Relaxed structures: KZn2BO3Cl2

In KZn2BO3Cl2, a fraction x of the Zn atoms was replaced by Mg. Every composition used one cell of 9 atoms with 2 of these sites, and the atoms and the lattice relaxed.

KZn2BO3Cl2 (R32), relaxed in MS-B86bl (VASP):
{"group": "R32", "cell": {"a": 5.022, "c": 27.429}, "sites": [["B", "3b", 0, 0, 0.5], ["Cl", "6c", 0, 0, 0.2764], ["K", "3a", 0, 0, 0], ["O", "9e", 0, 0.2757, 0.5], ["Zn", "6c", 0, 0, 0.1932]]}

KMgZnBO3Cl2 (R3), relaxed in PBEsol (our DFT code):
{"group": "R3", "cell": {"a": 4.956, "c": 26.49}, "sites": [["B", "3a", 0, 0, 0.4988], ["Cl", "3a", 0, 0, 0.2822], ["Cl", "3a", 0, 0, 0.7204], ["K", "3a", 0, 0, 0.0017], ["Mg", "3a", 0, 0, 0.1937], ["O", "9b", 0.0557, 0.3885, 0.166], ["Zn", "3a", 0, 0, 0.805]]}

KMgZnBO3Cl2 (R3), relaxed in r2SCAN (our DFT code):
{"group": "R3", "cell": {"a": 4.947, "c": 26.797}, "sites": [["B", "3a", 0, 0, 0.499], ["Cl", "3a", 0, 0, 0.281], ["Cl", "3a", 0, 0, 0.7213], ["K", "3a", 0, 0, 0.0015], ["Mg", "3a", 0, 0, 0.1935], ["O", "9b", 0.0566, 0.3881, 0.1661], ["Zn", "3a", 0, 0, 0.8054]]}

KMgZnBO3Cl2 (R3), relaxed in MS-B86bl (VASP):
{"group": "R3", "cell": {"a": 5.015, "c": 27.871}, "sites": [["B", "3a", 0, 0, 0.5009], ["Cl", "3a", 0, 0, 0.2754], ["Cl", "3a", 0, 0, 0.7224], ["K", "3a", 0, 0, 0.999], ["Mg", "3a", 0, 0, 0.8076], ["O", "9b", 0.0023, 0.2774, 0.5004], ["Zn", "3a", 0, 0, 0.1936]]}

KMg2BO3Cl2 (R32), relaxed in PBEsol (our DFT code):
{"group": "R32", "cell": {"a": 4.949, "c": 27.062}, "sites": [["B", "3b", 0, 0, 0.5], ["Cl", "6c", 0, 0, 0.2811], ["K", "3a", 0, 0, 0], ["Mg", "6c", 0, 0, 0.1945], ["O", "9e", 0, 0.2786, 0.5]]}

KMg2BO3Cl2 (R32), relaxed in r2SCAN (our DFT code):
{"group": "R32", "cell": {"a": 4.937, "c": 27.298}, "sites": [["B", "3b", 0, 0, 0.5], ["Cl", "6c", 0, 0, 0.28], ["K", "3a", 0, 0, 0], ["Mg", "6c", 0, 0, 0.1942], ["O", "9e", 0, 0.2785, 0.5]]}

KMg2BO3Cl2 (R32), relaxed in MS-B86bl (VASP):
{"group": "R32", "cell": {"a": 4.999, "c": 28.384}, "sites": [["B", "3b", 0, 0, 0.5], ["Cl", "6c", 0, 0, 0.2767], ["K", "3a", 0, 0, 0], ["Mg", "6c", 0, 0, 0.1932], ["O", "9e", 0, 0.2775, 0.5]]}
